Ba4BiCl5 (Immm)

This crystal was modelled from Ba4AsBr5 (Immm) by replacing Br by Cl, then replacing As by Bi.

The DFT code relaxed the cell in r2SCAN, with the DFT code's soft PAW datasets, plane waves to 500 eV, Gaussian smearing of 0.02 eV. That geometry also served for the hybrid HSE06. A copy was also relaxed with PBEsol and the machine-learned potential MACE-MPA-0.

Computing times, on virtual CPUs of a shared AMD EPYC server
Method | k-points | One run
r2SCAN | 5×5×5 | 81 s on 1 CPU
PBEsol | 5×5×5 | 60 s on 1 CPU
r2SCAN+D3(BJ)-ATM | 5×5×5 | 53 s on 1 CPU
DD-PBE0 | 3×3×3 | 52 s on 2 CPUs
HSE06 | 3×3×3 | 41 s on 2 CPUs
MACE-MPA-0 | n/a | under 1 s on 1 CPU
One run is the wall time to compute the 10-atom cell from scratch, at fixed geometry with those k-points, plus any analysis of its bands, orbitals and charges, which differs between methods. One run of DD-PBE0 leaves out the run for its permittivity. Semilocal runs correct the energies, forces and stresses of HSE06 for a coarse k-mesh, and a single run's time leaves them out.

Spin-orbit coupling is left out of the properties listed below, though the crystal holds Bi. The HSE06 k-mesh is coarse, which can put its gap about 0.05 eV off.

The crystal is orthorhombic (Immm). Its primitive cell in extended XYZ format, in Å:
10
Lattice="-4.9534 0 0 0 8.8301 0 2.4767 -4.4151 -8.8483" pbc="T T T"
Bi -2.477 4.415 0
Cl -2.477 0 0
Cl -2.477 -2.038 -5.724
Cl 0 6.453 -3.125
Cl -2.477 2.038 -5.724
Cl 0 2.377 -3.125
Ba 0 2.099 0
Ba 0 6.731 0
Ba -2.477 4.415 -3.487
Ba 0 0 -5.361

At 0 K, r2SCAN finds no imaginary vibration at the zone centre.

Property | Method and value
Band gap (eV) | r2SCAN gives 1.43, HSE06 gives 1.76, PBEsol gives 1.05
Formation energy (eV/atom) | r2SCAN gives −2.460, PBEsol gives −2.187, MACE-MPA-0 gives −2.201
Volume per atom (Å³) | r2SCAN gives 38.70, PBEsol gives 36.92, MACE-MPA-0 gives 39.52
Mean static permittivity | r2SCAN gives 9.1
Bulk modulus (GPa) | PBEsol gives 26, MACE-MPA-0 gives 23
Harmonic-mean electron mass (m_e) | r2SCAN gives 0.448, HSE06 gives 0.428
Harmonic-mean hole mass (m_e) | r2SCAN gives 0.60, HSE06 gives 0.58

In r2SCAN the gap is direct; the valence edge is mainly Bi p; the conduction edge is mainly Ba d. The hybrid DD-PBE0 in a DFT program disagrees on the band gap, giving 2.48 eV.